Relaxed structures: BaAgSb

In BaAgSb, a fraction x of the Ag atoms was replaced by Au. Every composition used one cell of 12 atoms with 4 of these sites, and the atoms and the lattice relaxed.

Ba4Ag3AuSb4 (C2), relaxed in PBEsol:
{"group": "C2", "cell": {"a": 6.668, "b": 16.48, "c": 6.668, "beta": 90.19}, "sites": [["Ag", "2b", 0, 0.9161, 0.5], ["Ag", "4c", 0.2497, 0.1655, 0.2496], ["Au", "2a", 0, 0.4167, 0], ["Ba", "2a", 0, 0.9988, 0], ["Ba", "2b", 0, 0.499, 0.5], ["Ba", "4c", 0.2474, 0.2509, 0.7508], ["Sb", "2a", 0, 0.5829, 0], ["Sb", "2b", 0, 0.0827, 0.5], ["Sb", "4c", 0.2497, 0.8325, 0.7507]]}

Ba2AgAuSb2 (Pc), relaxed in PBEsol:
{"group": "Pc", "cell": {"a": 6.659, "b": 6.659, "c": 8.87, "beta": 112.04}, "sites": [["Ag", "2a", 0.9159, 0.1251, 0.8312], ["Au", "2a", 0.4157, 0.3762, 0.3324], ["Ba", "2a", 0.0022, 0.3758, 0.4995], ["Ba", "2a", 0.4973, 0.1256, 0.9998], ["Sb", "2a", 0.0825, 0.1258, 0.1652], ["Sb", "2a", 0.5833, 0.3757, 0.6658]]}

Ba4AgAu3Sb4 (C2), relaxed in PBEsol:
{"group": "C2", "cell": {"a": 6.653, "b": 16.404, "c": 6.652, "beta": 90.19}, "sites": [["Ag", "2a", 0, 0.4151, 0], ["Au", "2b", 0, 0.9157, 0.5], ["Au", "4c", 0.2494, 0.6662, 0.2508], ["Ba", "2a", 0, 0.001, 0], ["Ba", "2b", 0, 0.5007, 0.5], ["Ba", "4c", 0.2475, 0.7488, 0.7493], ["Sb", "2a", 0, 0.5825, 0], ["Sb", "2b", 0, 0.083, 0.5], ["Sb", "4c", 0.2498, 0.333, 0.7493]]}

BaAuSb (I41md), relaxed in r2SCAN:
{"group": "I4_1md", "cell": {"a": 4.768, "c": 16.538}, "sites": [["Au", "4a", 0, 0, 0.4155], ["Ba", "4a", 0, 0, 0.9998], ["Sb", "4a", 0, 0, 0.5831]]}

BaAuSb (I41md), relaxed in PBEsol:
{"group": "I4_1md", "cell": {"a": 4.699, "c": 16.365}, "sites": [["Au", "4a", 0, 0, 0.3343], ["Ba", "4a", 0, 0, 0.7503], ["Sb", "4a", 0, 0, 0.167]]}
